CoPdPt2Cu10 (Pm)

CoPdPt2Cu10 was derived from CoPtNi5 (R3m; itself made from Ni by substitution) by replacing Ni by Cu, then replacing 50% of the Co by Pd in an ordered pattern.

How was it computed?
We optimised the atoms and lattice with plane-wave PBEsol in our DFT code, keeping the symmetry. We then ran the hybrid HSE06 (our DFT code) on the result.

Computing times, on virtual CPUs of a shared AMD EPYC server
Method | k-points | One run
PBEsol (our DFT code) | 11×7×2 | 4.6 min on 2 CPUs
r2SCAN (GPAW) | 11×7×2 | not given
OFR2 (VASP) | 11×7×2 | not given
HSE06 (our DFT code) | 10×7×2 | 5.9 min on 16 CPUs
One run is the wall time to compute the 14-atom cell from scratch, at fixed geometry with those k-points, plus any analysis of its bands, orbitals and charges, which differs between methods.

HSE06 tends to make a metal's bands too wide and its moments too large, so a GGA is often nearer to measurement. Bulk CoPdPt2Cu10 was computed with parallel spins. At its relaxed geometry under PBEsol, the lower of two antiparallel starts ends within 15 meV per magnetic atom, so the true order is left open.

Where are the atoms?
The crystal is monoclinic, Pm (No. 6), with a = 4.521 Å, b = 2.612 Å, c = 14.605 Å, β = 95.9°. Its sites are Pd 1a (0.715, 0, 0.1446); Co 1b (0.215, 1/2, 0.1444); Cu 1a (0.006, 0, 0.0026), 1b (0.495, 1/2, 0.0002), 1b (0.935, 1/2, 0.2888), 1a (0.423, 0, 0.2864), 1a (0.143, 0, 0.4260), 1b (0.641, 1/2, 0.4250), 1a (0.854, 0, 0.5625), 1b (0.355, 1/2, 0.5630), 1a (0.287, 0, 0.8641), 1b (0.789, 1/2, 0.8651); Pt 1b (0.071, 1/2, 0.7133), 1a (0.571, 0, 0.7139).

What is known of its stability?
At 0 K, the machine-learned potential MACE-MPA-0 finds no imaginary vibration at the zone centre. Its PBEsol energy of mixing from CoPtCu5 and PdPtCu5 in the R3m structure is +4 meV/atom.

What does the calculation predict?
Property | Method and value
Formation energy (eV/atom) | PBEsol gives −0.002
Spin moment per atom (μB) | PBEsol gives 0.12, HSE06 gives 0.17
Volume per atom (Å³) | PBEsol gives 12.25

It has no band gap in PBEsol. It has none in HSE06 either.